Hexagonal NaGaBiI from first principles

NaGaBiI was modelled from InGaBiCl (P63mc; itself made from GaSe by substitution) by replacing Cl by I, then replacing In by Na.

Structure relaxed by PBE in the program GPAW. Relaxed separately: the machine-learned potential PET-OMAD-S.

Computing times, on virtual CPUs of a shared server
Method | k-points | One run
PBE (GPAW) | 8×8×3 | 2.5 min on 2 CPUs
PET-OMAD-S | n/a | under 1 s on 1 CPU
One run is the wall time to compute the 8-atom cell from scratch, at fixed geometry with those k-points, plus any analysis of its bands, orbitals and charges, which differs between methods.

An atom moved by 1.0 Å as the cell relaxed, so its bonds may not be those that it was built with. A machine-learned potential finds that this structure, once disturbed, distorts and gains at least 79 meV per atom. The density of states is a broadened average over interpolated bands, and can be 20% or more from the value at the Fermi level itself. The formation energy's elemental references include the I2 molecule.

data_NaGaBiI
_symmetry_space_group_name_H-M 'P63mc'
_symmetry_Int_Tables_number 186
_cell_length_a 5.388
_cell_length_b 5.388
_cell_length_c 14.379
_cell_angle_alpha 90
_cell_angle_beta 90
_cell_angle_gamma 120
loop_
_atom_site_label
_atom_site_fract_x
_atom_site_fract_y
_atom_site_fract_z
I1 0.6667 0.3333 0.3458
Ga1 0.3333 0.6667 0.4432
Na1 0.3333 0.6667 0.0843
Bi1 0.6667 0.3333 0.1266

Property | PBE | PET-OMAD-S
Formation energy (eV/atom) | −0.025 | 0.047
Volume per atom (Å³) | 45.19 | 41.48
Density of states at E_F (states/eV per atom) | 0.63 | n/a

It has no band gap in PBE, and the states at the Fermi level are mainly Bi p and Ga p. Local-orbital PBE in the program CP2K disagrees on the density of states at E_F, giving 0.85 states/eV per atom.

At 0 K, PET-OMAD-S finds it unstable, with imaginary vibration at the zone centre (down to 52i cm⁻¹).